Relaxed structures: Zr2TiNbN4

In Zr2TiNbN4, one N atom in 16 (next to 4 Nb, 1 Ti and 1 Zr) was replaced by C, O or Cl. All runs used one cell of 32 atoms, in which the atoms and the lattice relaxed.

Zr2TiNbN4 (P4mm), relaxed in HSE06:
{"group": "P4mm", "cell": {"a": 3.143, "c": 8.887}, "sites": [["N", "1a", 0, 0, 0.0009], ["N", "1a", 0, 0, 0.4987], ["N", "1b", 0.5, 0.5, 0.2573], ["N", "1b", 0.5, 0.5, 0.7437], ["Nb", "1a", 0, 0, 0.2608], ["Ti", "1b", 0.5, 0.5, 0.4891], ["Zr", "1a", 0, 0, 0.7403], ["Zr", "1b", 0.5, 0.5, 0.0093]]}

C substituting for N (next to 4 Nb, 1 Ti and 1 Zr) in Zr2TiNbN4 (P4mm), 1 in 16, relaxed in r2SCAN:
{"group": "I4mm", "cell": {"a": 6.337, "c": 17.886}, "sites": [["C", "2a", 0, 0, 0.6213], ["N", "2a", 0, 0, 0.1209], ["N", "2a", 0, 0, 0.3773], ["N", "2a", 0, 0, 0.8792], ["N", "4b", 0, 0.5, 0.121], ["N", "4b", 0, 0.5, 0.3781], ["N", "8c", 0.2492, 0.2492, 0.5011], ["N", "8c", 0.2496, 0.2496, 0.2497], ["Nb", "8c", 0.2415, 0.2415, 0.6198], ["Ti", "2a", 0, 0, 0.0048], ["Ti", "2a", 0, 0, 0.5038], ["Ti", "4b", 0, 0.5, 0.0042], ["Zr", "2a", 0, 0, 0.2443], ["Zr", "2a", 0, 0, 0.7476], ["Zr", "4b", 0, 0.5, 0.246], ["Zr", "8c", 0.25, 0.25, 0.3799]]}

C substituting for N (next to 4 Nb, 1 Ti and 1 Zr) in Zr2TiNbN4 (P4mm), 1 in 16, relaxed in PBEsol:
{"group": "I4mm", "cell": {"a": 6.294, "c": 17.728}, "sites": [["C", "2a", 0, 0, 0.6211], ["N", "2a", 0, 0, 0.1208], ["N", "2a", 0, 0, 0.3776], ["N", "2a", 0, 0, 0.8795], ["N", "4b", 0, 0.5, 0.1209], ["N", "4b", 0, 0.5, 0.3784], ["N", "8c", 0.2495, 0.2495, 0.5014], ["N", "8c", 0.2497, 0.2497, 0.2493], ["Nb", "8c", 0.2433, 0.2433, 0.6205], ["Ti", "2a", 0, 0, 0.0041], ["Ti", "2a", 0, 0, 0.503], ["Ti", "4b", 0, 0.5, 0.0032], ["Zr", "2a", 0, 0, 0.2453], ["Zr", "2a", 0, 0, 0.7479], ["Zr", "4b", 0, 0.5, 0.2468], ["Zr", "8c", 0.25, 0.25, 0.3793]]}

C substituting for N (next to 4 Nb, 1 Ti and 1 Zr) in Zr2TiNbN4 (P4mm), 1 in 16, relaxed in HSE06:
{"group": "I4mm", "cell": {"a": 6.3, "c": 17.789}, "sites": [["C", "2a", 0, 0, 0.6214], ["N", "2a", 0, 0, 0.1206], ["N", "2a", 0, 0, 0.3772], ["N", "2a", 0, 0, 0.8793], ["N", "4b", 0, 0.5, 0.121], ["N", "4b", 0, 0.5, 0.378], ["N", "8c", 0.2487, 0.2487, 0.501], ["N", "8c", 0.2498, 0.2498, 0.2497], ["Nb", "8c", 0.2414, 0.2414, 0.6198], ["Ti", "2a", 0, 0, 0.0051], ["Ti", "2a", 0, 0, 0.5043], ["Ti", "4b", 0, 0.5, 0.0048], ["Zr", "2a", 0, 0, 0.244], ["Zr", "2a", 0, 0, 0.7474], ["Zr", "4b", 0, 0.5, 0.2456], ["Zr", "8c", 0.2499, 0.2499, 0.3799]]}

O substituting for N (next to 4 Nb, 1 Ti and 1 Zr) in Zr2TiNbN4 (P4mm), 1 in 16, relaxed in r2SCAN:
{"group": "I4mm", "cell": {"a": 6.334, "c": 17.87}, "sites": [["N", "2a", 0, 0, 0.121], ["N", "2a", 0, 0, 0.3784], ["N", "2a", 0, 0, 0.8773], ["N", "4b", 0, 0.5, 0.1209], ["N", "4b", 0, 0.5, 0.3781], ["N", "8c", 0.249, 0.249, 0.7496], ["N", "8c", 0.2499, 0.2499, 0.5015], ["Nb", "8c", 0.2382, 0.2382, 0.1203], ["O", "2a", 0, 0, 0.6211], ["Ti", "2a", 0, 0, 0.0022], ["Ti", "2a", 0, 0, 0.4978], ["Ti", "4b", 0, 0.5, 0.0058], ["Zr", "2a", 0, 0, 0.2489], ["Zr", "2a", 0, 0, 0.7497], ["Zr", "4b", 0, 0.5, 0.2445], ["Zr", "8c", 0.2495, 0.2495, 0.3798]]}

O substituting for N (next to 4 Nb, 1 Ti and 1 Zr) in Zr2TiNbN4 (P4mm), 1 in 16, relaxed in PBEsol:
{"group": "I4mm", "cell": {"a": 6.29, "c": 17.718}, "sites": [["N", "2a", 0, 0, 0.1211], ["N", "2a", 0, 0, 0.3787], ["N", "2a", 0, 0, 0.8776], ["N", "4b", 0, 0.5, 0.1209], ["N", "4b", 0, 0.5, 0.3784], ["N", "8c", 0.2493, 0.2493, 0.7493], ["N", "8c", 0.2497, 0.2497, 0.5017], ["Nb", "8c", 0.2395, 0.2395, 0.1209], ["O", "2a", 0, 0, 0.6206], ["Ti", "2a", 0, 0, 0.0019], ["Ti", "2a", 0, 0, 0.4979], ["Ti", "4b", 0, 0.5, 0.0046], ["Zr", "2a", 0, 0, 0.249], ["Zr", "2a", 0, 0, 0.7497], ["Zr", "4b", 0, 0.5, 0.2456], ["Zr", "8c", 0.2498, 0.2498, 0.3792]]}

O substituting for N (next to 4 Nb, 1 Ti and 1 Zr) in Zr2TiNbN4 (P4mm), 1 in 16, relaxed in HSE06:
{"group": "I4mm", "cell": {"a": 6.297, "c": 17.79}, "sites": [["N", "2a", 0, 0, 0.122], ["N", "2a", 0, 0, 0.3782], ["N", "2a", 0, 0, 0.8771], ["N", "4b", 0, 0.5, 0.121], ["N", "4b", 0, 0.5, 0.3779], ["N", "8c", 0.2487, 0.2487, 0.7495], ["N", "8c", 0.25, 0.25, 0.0014], ["Nb", "8c", 0.2378, 0.2378, 0.12], ["O", "2a", 0, 0, 0.6209], ["Ti", "2a", 0, 0, 0.0033], ["Ti", "2a", 0, 0, 0.4966], ["Ti", "4b", 0, 0.5, 0.0069], ["Zr", "2a", 0, 0, 0.2496], ["Zr", "2a", 0, 0, 0.7496], ["Zr", "4b", 0, 0.5, 0.2438], ["Zr", "8c", 0.2492, 0.2492, 0.3799]]}

Cl substituting for N (next to 4 Nb, 1 Ti and 1 Zr) in Zr2TiNbN4 (P4mm), 1 in 16, relaxed in r2SCAN:
{"group": "I4mm", "cell": {"a": 6.413, "c": 18.045}, "sites": [["Cl", "2a", 0, 0, 0.6217], ["N", "2a", 0, 0, 0.1207], ["N", "2a", 0, 0, 0.373], ["N", "2a", 0, 0, 0.8848], ["N", "4b", 0, 0.5, 0.1208], ["N", "4b", 0, 0.5, 0.3782], ["N", "8c", 0.2457, 0.2457, 0.5025], ["N", "8c", 0.2469, 0.2469, 0.7479], ["Nb", "8c", 0.2226, 0.2226, 0.1199], ["Ti", "2a", 0, 0, 0.0002], ["Ti", "2a", 0, 0, 0.4851], ["Ti", "4b", 0, 0.5, 0.0062], ["Zr", "2a", 0, 0, 0.2506], ["Zr", "2a", 0, 0, 0.765], ["Zr", "4b", 0, 0.5, 0.244], ["Zr", "8c", 0.2491, 0.2491, 0.3798]]}

Cl substituting for N (next to 4 Nb, 1 Ti and 1 Zr) in Zr2TiNbN4 (P4mm), 1 in 16, relaxed in PBEsol:
{"group": "I4mm", "cell": {"a": 6.362, "c": 17.888}, "sites": [["Cl", "2a", 0, 0, 0.6212], ["N", "2a", 0, 0, 0.1207], ["N", "2a", 0, 0, 0.3732], ["N", "2a", 0, 0, 0.8848], ["N", "4b", 0, 0.5, 0.1208], ["N", "4b", 0, 0.5, 0.3786], ["N", "8c", 0.2461, 0.2461, 0.5026], ["N", "8c", 0.2472, 0.2472, 0.7477], ["Nb", "8c", 0.2244, 0.2244, 0.1207], ["Ti", "2a", 0, 0, 0.0006], ["Ti", "2a", 0, 0, 0.4854], ["Ti", "4b", 0, 0.5, 0.0049], ["Zr", "2a", 0, 0, 0.25], ["Zr", "2a", 0, 0, 0.7642], ["Zr", "4b", 0, 0.5, 0.2452], ["Zr", "8c", 0.2494, 0.2494, 0.3792]]}

Cl substituting for N (next to 4 Nb, 1 Ti and 1 Zr) in Zr2TiNbN4 (P4mm), 1 in 16, relaxed in HSE06:
{"group": "I4mm", "cell": {"a": 6.375, "c": 17.957}, "sites": [["Cl", "2a", 0, 0, 0.6212], ["N", "2a", 0, 0, 0.122], ["N", "2a", 0, 0, 0.3727], ["N", "2a", 0, 0, 0.8849], ["N", "4b", 0, 0.5, 0.1208], ["N", "4b", 0, 0.5, 0.3781], ["N", "8c", 0.2448, 0.2448, 0.5026], ["N", "8c", 0.2467, 0.2467, 0.7477], ["Nb", "8c", 0.2225, 0.2225, 0.1198], ["Ti", "2a", 0, 0, 0.0012], ["Ti", "2a", 0, 0, 0.4842], ["Ti", "4b", 0, 0.5, 0.0068], ["Zr", "2a", 0, 0, 0.2514], ["Zr", "2a", 0, 0, 0.7647], ["Zr", "4b", 0, 0.5, 0.2436], ["Zr", "8c", 0.2491, 0.2491, 0.3797]]}
